Relaxed structures: BaS

Films of BaS with (110) faces were cut to different thicknesses. Each has the bulk's composition, and bare surfaces. The in-plane lattice was held at the bulk's, and all atoms relaxed.

BaS (Fm-3m), relaxed in LDA (VASP):
{"group": "Fm-3m", "cell": {"a": 6.306}, "sites": [["Ba", "4a", 0, 0, 0], ["S", "4b", 0, 0, 0.5]]}

The (110) surface of BaS (Fm-3m), 4.4 Å film, relaxed in LDA (VASP):
4
Lattice="4.4592 0 0 0 6.3063 0 0 0 15.2235" pbc="T T F"
Ba 2.23 3.153 6.638
S 2.23 0 6.71
S 0 3.153 8.514
Ba 0 0 8.585

The (110) surface of BaS (Fm-3m), 8.9 Å film, relaxed in LDA (VASP):
8
Lattice="4.4592 0 0 0 6.3063 0 0 0 19.6704" pbc="T T F"
Ba 2.23 3.153 6.601
S 2.23 0 6.651
S 0 3.153 8.593
Ba 0 0 8.66
Ba 2.23 3.153 11.011
S 2.23 0 11.077
S 0 3.153 13.019
Ba 0 0 13.069

The (110) surface of BaS (Fm-3m), 13.3 Å film, relaxed in LDA (VASP):
12
Lattice="4.4592 0 0 0 6.3063 0 0 0 24.1173" pbc="T T F"
S 2.23 0 6.628
Ba 2.23 3.153 6.596
S 0 3.153 8.615
Ba 0 0 8.664
S 2.23 0 11.013
Ba 2.23 3.153 10.958
S 0 3.153 13.105
Ba 0 0 13.159
S 2.23 0 15.502
Ba 2.23 3.153 15.453
Ba 0 0 17.521
S 0 3.153 17.489

The (110) surface of BaS (Fm-3m), 17.8 Å film, relaxed in LDA (VASP):
16
Lattice="4.4592 0 0 0 6.3063 0 0 0 28.5642" pbc="T T F"
S 2.23 0 6.614
Ba 2.23 3.153 6.592
S 0 3.153 8.617
Ba 0 0 8.656
Ba 2.23 3.153 10.948
S 2.23 0 10.989
S 0 3.153 13.127
Ba 0 0 13.166
S 2.23 0 15.437
Ba 2.23 3.153 15.398
Ba 0 0 17.616
S 0 3.153 17.575
S 2.23 0 19.947
Ba 2.23 3.153 19.908
S 0 3.153 21.95
Ba 0 0 21.973
